Relaxed structures from a DFT study of interstitial Cu in BaTiO3 (R3m)

They can include metastable forms and reference structures, such as a clean host or a free molecule. Learned potentials proposed many of the starting structures, and made any amorphous part.

A periodic cell (Ba26CuO78Ti26, charge +1), relaxed in r2SCAN:
131
Lattice="-2.8399 11.4772 -4.6628 -8.5196 -1.6396 -9.3255 -5.6797 6.5584 9.3255" pbc="T T T"
O -9.966 9.027 -11.558
O -9.938 4.073 -11.53
Ti -11.357 9.809 -10.567
Ba -8.517 8.182 -9.325
O -8.438 3.317 -9.155
O -10.004 5.755 -9.209
O -11.354 8.208 -9.24
O -12.803 10.673 -9.234
O -9.9 10.672 -9.229
O -7.11 10.662 -9.223
O -14.197 13.084 -9.219
Ti -11.357 6.611 -8.231
Ti -8.512 11.47 -8.244
Ti -8.458 1.576 -8.145
Ba -8.529 4.915 -6.982
Ba -5.673 9.816 -6.991
Ba -11.346 9.851 -6.995
O -8.494 -0.006 -6.886
O -7.074 2.438 -6.877
O -9.981 2.472 -6.89
O -11.381 4.899 -6.857
O -5.681 4.871 -6.89
O -12.793 7.408 -6.919
O -9.918 7.405 -6.904
O -7.118 7.377 -6.9
O -8.501 9.807 -6.903
O -12.749 12.299 -6.891
O -9.947 12.306 -6.893
Ti -11.352 3.26 -5.865
Ti -5.664 3.267 -5.896
Ti -8.495 8.199 -5.917
Ti -11.346 13.111 -5.914
Ba -11.311 6.532 -4.687
Ba -5.665 6.541 -4.659
Ba -14.187 11.461 -4.655
Ba -8.494 11.475 -4.668
Ba -17.019 16.37 -4.662
Ba -8.509 1.629 -4.638
O -5.662 1.609 -4.559
O -9.912 4.095 -4.555
O -7.11 4.098 -4.561
O -8.515 6.518 -4.57
O -12.694 9.041 -4.633
O -9.924 9.038 -4.576
O -7.068 9.019 -4.579
O -4.279 9.022 -4.563
O -5.685 11.442 -4.583
O -11.336 11.454 -4.567
O -15.593 13.934 -4.56
O -12.807 13.936 -4.558
O -9.939 13.929 -4.557
O -4.217 4.093 -4.546
Ti -8.498 4.906 -3.582
Ti -2.81 4.896 -3.571
Ti -5.67 9.812 -3.586
Ti -11.292 9.854 -3.604
Ti -14.197 14.727 -3.573
Ba -13.908 8.023 -2.625
Ba -11.345 3.254 -2.313
Ba -5.658 3.274 -2.308
Ba -8.518 8.195 -2.339
Ba -2.843 8.173 -2.316
Ba -11.378 13.098 -2.317
Ba -5.695 13.112 -2.318
O -4.208 0.844 -2.227
O -8.506 3.243 -2.229
O -2.804 3.282 -2.19
O -12.71 5.712 -2.238
O -9.933 5.724 -2.226
O -7.099 5.755 -2.249
O -4.322 5.767 -2.204
O -11.309 8.14 -2.246
O -5.701 8.192 -2.25
O -12.816 10.642 -2.243
O -9.924 10.664 -2.247
O -7.14 10.677 -2.24
O -4.231 10.68 -2.241
O -14.212 13.062 -2.227
O -8.546 13.093 -2.241
O -12.765 15.572 -2.225
Ti -5.736 6.569 -1.259
Ti -2.808 1.599 -1.233
Ti -11.295 6.509 -1.24
Ti -14.177 11.445 -1.23
Ti -8.522 11.456 -1.239
Cu -1.249 3.987 -0.875
Ba -8.517 4.897 0.02
Ba -11.356 9.815 -0.003
Ba -5.687 9.839 -0.018
Ba -8.53 14.722 0.007
O -4.313 2.5 0.125
O -11.351 4.883 0.101
O -5.767 4.907 0.112
O -12.818 7.39 0.106
O -9.923 7.374 0.102
O -7.148 7.398 0.084
O -4.279 7.462 0.119
O -8.531 9.814 0.086
O -12.761 12.307 0.088
O -9.972 12.294 0.097
O -7.085 12.307 0.093
O -11.364 14.715 0.105
O -1.407 2.35 0.181
Ba -3.196 5.115 0.225
Ti -5.73 3.231 1.119
Ti -8.525 8.196 1.081
Ti -11.365 13.098 1.084
Ti -5.677 13.102 1.08
Ba -11.336 6.531 2.35
Ba -8.524 11.47 2.338
O -7.144 4.088 2.444
O -8.517 6.522 2.434
Ba -5.715 6.559 2.356
O -9.959 9.02 2.433
O -7.078 9.029 2.404
O -5.686 11.452 2.407
O -9.908 13.934 2.44
O -7.121 13.938 2.435
O -8.518 16.358 2.425
O -4.26 4.113 2.471
Ti -8.534 4.896 3.423
Ti -5.672 9.837 3.356
Ti -8.508 14.731 3.422
O -5.654 8.102 4.692
Ba -8.504 8.185 4.677
O -7.07 5.719 4.764
O -4.269 5.708 4.782
O -7.098 10.651 4.759
O -8.504 13.074 4.779
Ti -5.664 6.477 5.74
O -7.1 7.395 7.087

A periodic cell (Ba12CuO36Ti12, charge +1), relaxed in r2SCAN:
61
Lattice="-5.6797 6.5584 -4.6628 2.8399 8.198 4.6628 5.6797 6.5584 -4.6628" pbc="T T T"
O -2.844 9.769 -6.887
O 2.851 9.845 -6.904
O -1.417 12.287 -6.905
O 1.392 12.284 -6.918
O -0.005 14.698 -6.873
O 1.437 17.207 -6.903
Ti -0.001 13.052 -5.932
Ba 2.852 11.492 -4.658
O -2.843 6.528 -4.552
O 2.846 6.521 -4.579
O -4.284 9.029 -4.561
O -1.399 9.019 -4.569
O 1.416 9.036 -4.586
O 4.283 9.039 -4.572
O 0 11.432 -4.577
O 1.466 13.882 -4.551
O 4.219 13.994 -4.641
O 2.801 16.361 -4.568
O -1.466 13.884 -4.544
O 1.45 18.891 -4.518
Ba -0.003 16.015 -4.405
Ti 0.005 9.821 -3.587
Ti 5.682 9.847 -3.583
Ti 2.837 14.756 -3.576
Ba 5.679 13.472 -2.6
O -1.383 5.75 -2.264
O 1.414 5.756 -2.255
Ba -2.852 8.193 -2.317
O 0.011 8.184 -2.273
Ba 2.858 8.206 -2.321
Ba -0.001 13.074 -2.304
O 4.283 15.647 -2.259
Ba 2.827 18.015 -2.333
O -1.453 10.675 -2.242
O 1.457 10.676 -2.242
O 4.244 10.658 -2.246
O -2.886 13.086 -2.241
O 2.887 13.091 -2.247
O -1.403 15.549 -2.2
O 1.403 15.55 -2.209
Ti 0.003 6.56 -1.307
Ti -2.832 11.48 -1.241
Ti 2.833 11.485 -1.242
Ti -0.001 16.396 -1.185
Ti 5.682 16.472 -1.232
Cu 5.686 11.545 -1.066
Ba 2.833 4.916 0.009
O 1.463 7.434 0.027
Ba 0.003 9.877 -0.032
Ba 2.848 14.756 -0.019
O 0.006 4.907 0.092
O 2.881 9.804 0.095
O -1.393 12.3 0.074
O 1.398 12.305 0.069
O 4.231 12.331 0.142
Ti 2.839 8.197 1.09
Ti -0.001 13.113 1.081
Ti 5.681 13.154 1.106
Ba 2.855 11.469 2.33
O 1.405 9.089 2.406
Ba 2.833 8.201 4.657

A periodic cell (Ba12CuO36Ti12, charge +2, atomic moments summing to 0.9 μB), relaxed in r2SCAN:
61
Lattice="-5.6797 6.5584 -4.6628 2.8399 8.198 4.6628 5.6797 6.5584 -4.6628" pbc="T T T"
Ba 0.05 9.865 -6.989
O 1.421 17.228 -6.959
O -2.747 9.806 -6.936
O 2.902 9.888 -6.857
O 1.35 12.358 -6.893
Ti -0.047 13.106 -5.926
Ba 0.044 16.394 -4.697
O -2.8 6.539 -4.567
O 2.882 6.591 -4.622
O -1.423 9.011 -4.577
O 1.357 9.08 -4.562
O 4.274 9.095 -4.639
O -0.101 11.487 -4.59
O 1.396 14.042 -4.576
O 4.203 13.992 -4.571
O 2.839 16.427 -4.588
O 1.439 18.911 -4.616
Ba 2.473 11.701 -4.41
Ti -0.042 9.795 -3.572
Ti 2.858 14.822 -3.582
Ti 5.782 9.783 -3.491
Ba 2.846 8.25 -2.367
Ba 5.669 13.105 -2.373
O 1.401 5.764 -2.276
O 4.26 5.783 -2.299
Ba -2.825 8.161 -2.306
O -0.024 8.174 -2.257
O 5.65 8.228 -2.309
O 4.208 10.706 -2.275
O -2.831 13.091 -2.279
Ba -0.014 13.141 -2.319
O -1.336 15.545 -2.277
O 4.311 15.641 -2.256
O -1.415 5.698 -2.196
O -1.46 10.666 -2.248
O 1.411 10.697 -2.22
O 2.829 13.133 -2.223
O 1.449 15.607 -2.227
Ti -2.802 11.487 -1.259
Ti 2.859 11.489 -1.251
Ti 0.1 6.592 -1.23
Ti 5.73 16.315 -1.245
Ti 0.1 16.369 -1.238
Cu -1.382 4.106 -1.098
O -0.04 4.904 0.03
Ba 2.836 4.893 -0.029
O 1.423 7.356 0.043
O 4.216 7.384 0.039
Ba 0.032 9.847 0.004
O 2.859 9.768 0.034
O 4.356 12.339 0.027
Ba 2.881 14.738 0.012
Ba -2.791 14.779 -0.035
O 1.394 2.485 0.069
O -1.365 12.317 0.076
O 1.433 12.312 0.108
Ti 5.775 13.138 1.05
Ti 2.872 8.151 1.054
Ti 0.047 13.109 1.062
Ba 3.202 11.294 2.068
O 1.42 9.042 2.38

A periodic cell (Ba12CuO36Ti12, charge +3), relaxed in HSE06:
61
Lattice="-5.6797 6.5584 -4.6628 2.8399 8.198 4.6628 5.6797 6.5584 -4.6628" pbc="T T T"
Ba 0.061 9.843 -6.998
O -2.747 9.793 -6.943
O 1.321 12.355 -6.87
O 2.967 9.914 -6.796
Ti -0.073 13.055 -5.957
O 4.265 9.162 -4.705
Ba -2.828 11.432 -4.703
Ba 0.048 16.368 -4.714
O 2.902 6.601 -4.628
O -1.434 9.004 -4.577
O -0.11 11.477 -4.597
O 1.407 14.048 -4.55
O 2.824 16.415 -4.585
O 1.428 18.906 -4.604
O -2.772 6.509 -4.544
O 1.316 9.083 -4.534
O 4.179 13.992 -4.545
Ba 2.427 11.721 -4.393
Ti -0.049 9.774 -3.604
Ti 2.859 14.834 -3.629
Ti 5.84 9.735 -3.458
Ba 2.846 8.252 -2.388
Ba 5.657 13.066 -2.384
O 1.383 5.77 -2.267
O 4.261 5.774 -2.295
Ba -2.818 8.132 -2.306
O -0.052 8.131 -2.264
O 5.624 8.216 -2.342
O 7.079 10.655 -2.326
O -2.827 13.052 -2.263
Ba -0.015 13.131 -2.332
O -1.333 15.526 -2.276
O 4.325 15.659 -2.258
O -1.485 10.653 -2.231
O 1.408 10.683 -2.209
O 4.187 10.691 -2.248
O 2.826 13.089 -2.193
O 1.443 15.604 -2.202
O -1.433 5.592 -2.128
Ti -2.77 11.478 -1.277
Ti 2.852 11.469 -1.289
Ti 5.746 16.227 -1.259
Ti 0.128 16.355 -1.261
Ti 0.159 6.599 -1.242
Cu -1.404 4.088 -1.094
Ba -2.759 14.737 -0.051
O -0.128 4.84 -0.035
O 1.403 7.309 0.044
O 4.2 7.372 0.042
Ba 0.034 9.816 -0.022
Ba 2.902 14.72 -0.014
O 1.38 2.467 0.083
O 2.849 9.717 0.061
O -1.352 12.281 0.091
O 1.427 12.292 0.128
O 4.379 12.337 0.056
Ti 2.91 8.134 1.04
Ti 0.064 13.084 1.012
Ti 5.791 13.081 1.026
Ba 3.225 11.26 2.051
O 1.403 9.014 2.386

A periodic cell (Ba12CuO36Ti12, charge +2, net moment 1 μB), relaxed in HSE06:
61
Lattice="-5.6797 6.5584 -4.6628 2.8399 8.198 4.6628 5.6797 6.5584 -4.6628" pbc="T T T"
O -2.816 9.805 -6.952
O -0.025 14.707 -6.961
O -1.349 12.303 -6.9
O 1.434 12.378 -6.885
O 1.411 17.215 -6.928
Ba 0.403 10.03 -6.728
Ti -0.025 13.116 -5.966
Ba 2.873 11.493 -4.673
Ba 2.823 21.259 -4.655
O 2.875 6.504 -4.589
O -2.811 6.593 -4.621
O 4.316 9.014 -4.597
O 1.421 14.007 -4.574
O 4.183 13.995 -4.588
O -1.358 9.082 -4.534
O 1.406 9.077 -4.509
O 0.008 11.48 -4.543
O 2.764 16.446 -4.501
O 1.389 18.79 -4.529
Ti 5.665 9.843 -3.686
Ti -0.029 9.854 -3.568
Ti 2.786 14.688 -3.609
Cu 1.369 17.221 -3.413
Ba -2.86 8.206 -2.35
Ba 2.793 8.198 -2.397
Ba -0.073 13.132 -2.383
Ba 5.629 13.096 -2.365
O -1.363 5.794 -2.263
O 1.418 5.752 -2.287
O 4.138 10.717 -2.312
O 2.787 13.154 -2.275
O 1.401 15.675 -2.271
O -2.734 3.267 -2.241
O 0.012 8.175 -2.221
O -1.488 10.676 -2.203
O 1.393 10.737 -2.211
O -2.897 13.072 -2.229
O -1.387 15.599 -2.229
O 4.349 15.644 -2.206
Ti -0.012 6.571 -1.316
Ti -2.913 11.457 -1.324
Ti 2.738 11.529 -1.318
Ti 5.757 16.357 -1.291
Ti -0.123 16.331 -1.196
Ba 5.306 9.684 -0.311
Ba 2.856 4.908 -0.054
Ba 2.838 14.83 -0.055
O 1.414 2.477 0.028
Ba -0.054 9.856 -0.009
O -0.006 4.869 0.052
O 1.396 7.364 0.09
O 4.162 7.388 0.077
O 2.751 9.781 0.075
O 4.283 12.335 0.063
O -1.325 12.373 0.137
O 1.423 12.37 0.056
Ti 2.728 8.155 1.028
Ti 0.054 13.131 1.025
Ti 5.573 13.148 1.058
Ba 2.836 11.473 2.266
O 1.415 9.004 2.41

A periodic cell (Ba12CuO36Ti12, charge +1), relaxed in HSE06:
61
Lattice="-5.6797 6.5584 -4.6628 2.8399 8.198 4.6628 5.6797 6.5584 -4.6628" pbc="T T T"
O -0.034 14.689 -6.955
O 2.94 9.793 -6.884
O -1.361 12.281 -6.909
O 1.423 12.358 -6.883
O 1.415 17.221 -6.916
Ba 0.372 9.978 -6.794
Ti -0.03 13.087 -5.963
Ba 2.871 11.5 -4.679
O 2.85 6.527 -4.57
O -2.824 6.568 -4.578
O 4.299 8.997 -4.597
O 0.003 11.489 -4.563
O 1.418 14.013 -4.578
O 4.184 13.985 -4.57
O 2.826 16.416 -4.55
O -1.361 9.084 -4.549
O 1.389 9.082 -4.513
Ti 5.675 9.821 -3.684
Ti -0.024 9.863 -3.582
Ti 2.789 14.759 -3.639
Cu 1.285 17.27 -3.402
Ba -2.85 8.206 -2.355
Ba 2.79 8.202 -2.395
Ba -0.054 13.144 -2.382
Ba 5.632 13.103 -2.371
O -1.376 5.783 -2.257
O 1.394 5.789 -2.273
O 4.14 10.702 -2.298
O 2.805 13.119 -2.266
O 2.742 3.294 -2.174
O -0.006 8.184 -2.223
O -1.482 10.692 -2.222
O 1.389 10.729 -2.214
O -2.872 13.074 -2.247
O -1.373 15.601 -2.246
O 1.399 15.573 -2.195
O 4.336 15.63 -2.206
Ti 0 6.578 -1.318
Ti -2.902 11.462 -1.312
Ti 2.749 11.542 -1.319
Ti -0.058 16.376 -1.276
Ti 5.76 16.361 -1.289
Ba 5.343 9.677 -0.304
Ba 2.837 4.914 -0.037
Ba -0.044 9.861 -0.013
Ba -2.83 14.719 -0.013
Ba 2.853 14.814 -0.046
O 1.388 2.459 0.079
O -0.008 4.861 0.062
O 1.391 7.364 0.089
O 4.165 7.377 0.068
O 2.763 9.764 0.09
O 4.3 12.324 0.072
O 7.071 12.346 0.055
O -1.327 12.366 0.133
O 1.427 12.36 0.063
Ti 2.739 8.155 1.033
Ti 5.635 13.138 1.029
Ti 0.054 13.17 1.019
Ba 2.841 11.484 2.269
O 1.417 8.99 2.417

A periodic cell (Ba12CuO36Ti12, charge +3), relaxed in DD-RSH-CAM:
61
Lattice="-5.6797 6.5584 -4.6628 2.8399 8.198 4.6628 5.6797 6.5584 -4.6628" pbc="T T T"
Ba 0.07 9.851 -6.997
O -2.747 9.78 -6.937
O 1.299 12.365 -6.854
O 2.993 9.912 -6.783
Ti -0.095 13.068 -5.965
O 4.271 9.169 -4.713
Ba -2.832 11.429 -4.712
Ba 0.044 16.372 -4.714
O 2.911 6.6 -4.634
O -1.436 9.002 -4.575
O -0.121 11.473 -4.591
O 2.823 16.42 -4.588
O 1.434 18.909 -4.605
O -2.763 6.49 -4.539
O 1.3 9.093 -4.523
O 4.169 14.001 -4.538
O 1.411 14.065 -4.538
Ba 2.415 11.731 -4.4
Ti -0.064 9.779 -3.607
Ti 2.855 14.846 -3.629
Ti 5.836 9.732 -3.464
Ba 2.833 8.266 -2.397
Ba 5.644 13.065 -2.391
O 1.379 5.776 -2.263
O 4.254 5.778 -2.301
Ba -2.818 8.119 -2.307
O -0.053 8.117 -2.256
O 5.614 8.219 -2.342
O 7.074 10.652 -2.329
O -2.828 13.042 -2.267
Ba -0.023 13.136 -2.334
O -1.315 15.535 -2.268
O 4.342 15.667 -2.254
O -1.494 10.651 -2.234
O 1.416 10.695 -2.207
O 4.182 10.693 -2.24
O 2.824 13.079 -2.192
O 1.457 15.605 -2.202
O -1.424 5.57 -2.112
Ti -2.779 11.469 -1.287
Ti 2.844 11.474 -1.293
Ti 5.763 16.228 -1.263
Ti 0.141 16.359 -1.271
Ti 0.157 6.59 -1.243
Cu -1.403 4.086 -1.082
Ba -2.744 14.732 -0.059
O -0.135 4.827 -0.039
O 1.405 7.307 0.043
O 4.196 7.368 0.043
Ba 0.03 9.816 -0.031
Ba 2.908 14.723 -0.019
O 1.376 2.466 0.096
O 2.849 9.704 0.072
O -1.338 12.286 0.091
O 1.438 12.285 0.128
O 4.393 12.343 0.066
Ti 2.893 8.124 1.027
Ti 0.08 13.071 1.011
Ti 5.799 13.096 1.012
Ba 3.234 11.257 2.046
O 1.407 9.008 2.386

A periodic cell (Ba12CuO36Ti12, charge +2, net moment 1 μB), relaxed in DD-RSH-CAM:
61
Lattice="-5.6797 6.5584 -4.6628 2.8399 8.198 4.6628 5.6797 6.5584 -4.6628" pbc="T T T"
O -2.817 9.795 -6.958
O -0.025 14.706 -6.954
O -1.34 12.308 -6.897
O 1.432 12.383 -6.876
O 1.403 17.209 -6.935
Ba 0.421 10.029 -6.726
Ti -0.02 13.118 -5.965
Ba -2.816 11.462 -4.728
Ba 2.887 11.493 -4.675
Ba 2.828 21.246 -4.654
O 2.88 6.499 -4.584
O -2.801 6.597 -4.621
O -4.261 9.031 -4.636
O 4.326 9.008 -4.596
O 1.413 14.006 -4.572
O 4.168 13.997 -4.578
O -1.352 9.088 -4.525
O 1.399 9.094 -4.5
O 0.008 11.476 -4.545
O 2.746 16.443 -4.5
O 1.378 18.781 -4.529
Ti 5.683 9.83 -3.696
Ti -0.027 9.863 -3.566
Ti 2.771 14.687 -3.613
Cu 1.37 17.225 -3.413
Ba 2.794 8.204 -2.404
Ba -0.087 13.131 -2.387
Ba 5.625 13.094 -2.369
O -1.355 5.794 -2.263
O 1.419 5.756 -2.291
Ba -2.853 8.204 -2.345
O 4.117 10.728 -2.301
O 2.778 13.157 -2.284
O 1.392 15.684 -2.277
O -2.72 3.256 -2.229
O 0.013 8.169 -2.216
O -1.503 10.68 -2.199
O 1.385 10.746 -2.208
O -2.906 13.058 -2.231
O -1.381 15.598 -2.219
O 4.367 15.652 -2.194
Ti 0.001 6.571 -1.323
Ti -2.932 11.447 -1.33
Ti 2.724 11.544 -1.322
Ti 5.778 16.351 -1.291
Ti -0.12 16.331 -1.201
Ba 5.282 9.683 -0.318
Ba 2.846 14.847 -0.065
Ba -0.067 9.862 -0.007
O -0.004 4.853 0.051
O 1.389 7.357 0.084
O 4.15 7.394 0.08
O 2.746 9.765 0.08
O 4.283 12.346 0.062
O 1.43 12.376 0.055
O -1.303 12.384 0.156
Ti 2.714 8.151 1.023
Ti 0.072 13.149 1.02
Ti 5.572 13.146 1.053
Ba 2.842 11.47 2.258
O 1.422 8.991 2.408

A periodic cell (Ba12CuO36Ti12, charge +1), relaxed in DD-RSH-CAM:
61
Lattice="-5.6797 6.5584 -4.6628 2.8399 8.198 4.6628 5.6797 6.5584 -4.6628" pbc="T T T"
O 2.938 9.793 -6.876
O -1.357 12.294 -6.909
O 1.414 12.36 -6.872
O -0.034 14.695 -6.947
O 1.416 17.222 -6.914
Ba 0.366 9.98 -6.778
Ti -0.028 13.1 -5.966
Ba 2.878 11.497 -4.675
O 2.847 6.535 -4.569
O -2.824 6.567 -4.577
O 4.308 9.004 -4.593
O -0.001 11.482 -4.565
O 1.423 14.012 -4.571
O 4.177 13.974 -4.567
O 2.839 16.393 -4.564
O -1.362 9.085 -4.539
O 1.38 9.096 -4.504
Ti 5.683 9.818 -3.688
Ti -0.031 9.869 -3.577
Ti 2.787 14.745 -3.635
Cu 1.326 17.252 -3.443
Ba -2.857 8.207 -2.356
Ba 2.792 8.207 -2.396
Ba -0.064 13.144 -2.383
Ba 5.626 13.095 -2.372
O -1.374 5.783 -2.255
O 1.389 5.79 -2.273
O 4.127 10.709 -2.286
O -2.875 13.066 -2.253
O 2.801 13.117 -2.27
O 2.772 3.275 -2.194
O -0.009 8.176 -2.217
O -1.491 10.696 -2.226
O 1.387 10.735 -2.216
O -1.366 15.602 -2.233
O 1.396 15.573 -2.196
O 4.349 15.64 -2.2
Ti -0.001 6.574 -1.318
Ti -2.91 11.464 -1.324
Ti 2.739 11.547 -1.324
Ti -0.051 16.371 -1.272
Ti 5.77 16.357 -1.289
Ba 5.325 9.681 -0.291
Ba 2.839 4.909 -0.054
Ba 2.85 14.821 -0.052
Ba -0.049 9.867 -0.016
O 7.065 12.361 0.046
Ba -2.83 14.718 -0.014
O 1.389 2.462 0.074
O -0.008 4.85 0.064
O 1.39 7.365 0.087
O 4.156 7.381 0.072
O 2.759 9.755 0.097
O 4.303 12.338 0.076
O -1.322 12.369 0.147
O 1.428 12.363 0.062
Ti 2.731 8.15 1.03
Ti 5.638 13.145 1.026
Ti 0.061 13.166 1.014
Ba 2.849 11.479 2.265
O 1.416 8.987 2.414

A periodic cell (Ba12CuO36Ti12, charge +1), relaxed in r2SCAN:
61
Lattice="-5.6797 6.5584 -4.6628 2.8399 8.198 4.6628 5.6797 6.5584 -4.6628" pbc="T T T"
O -0.028 14.705 -6.984
O -1.374 12.276 -6.933
O 1.439 12.364 -6.903
O 1.41 17.219 -6.926
Ba 0.348 9.982 -6.767
Ti -0.026 13.096 -5.929
Ba 0.004 6.596 -4.683
Ba 2.876 11.5 -4.655
O 2.844 6.539 -4.588
O -2.829 6.578 -4.597
O 4.293 9.006 -4.612
O -1.374 9.071 -4.582
O 0.017 11.499 -4.569
O 1.409 14.008 -4.594
O 4.203 13.975 -4.59
O 2.831 16.425 -4.575
O 1.413 9.062 -4.523
Ti 5.679 9.83 -3.646
Ti 2.793 14.751 -3.596
Ti -0.024 9.846 -3.54
Cu 1.303 17.265 -3.428
Ba 2.794 8.191 -2.38
Ba -0.044 13.137 -2.356
O -1.392 5.774 -2.274
O 1.398 5.776 -2.284
Ba -2.858 8.211 -2.342
O 4.154 10.697 -2.324
O -2.862 13.094 -2.262
O 2.811 13.132 -2.28
Ba 5.635 13.102 -2.348
O -1.38 15.608 -2.275
O -2.747 3.258 -2.241
O 2.766 3.315 -2.208
O -0.014 8.195 -2.235
O -1.469 10.687 -2.246
O 1.389 10.707 -2.238
O 1.42 15.565 -2.218
O 4.316 15.624 -2.234
Ti -0.009 6.573 -1.268
Ti -2.895 11.469 -1.274
Ti 2.75 11.528 -1.285
Ti -0.042 16.382 -1.248
Ti 5.739 16.36 -1.245
Ba 5.338 9.674 -0.29
Ba 2.836 4.922 -0.016
O 4.172 7.36 0.045
Ba -0.037 9.866 0.005
O 1.425 12.347 0.047
O 7.079 12.341 0.032
Ba -2.834 14.738 0
O 1.402 2.467 0.055
O -0.004 4.888 0.052
O 1.388 7.367 0.073
O 2.747 9.785 0.07
O 4.287 12.304 0.058
O -1.361 12.352 0.112
Ti 2.741 8.161 1.079
Ti 5.634 13.125 1.075
Ti 0.037 13.155 1.057
Ba 2.831 11.484 2.293
O 1.416 8.992 2.404
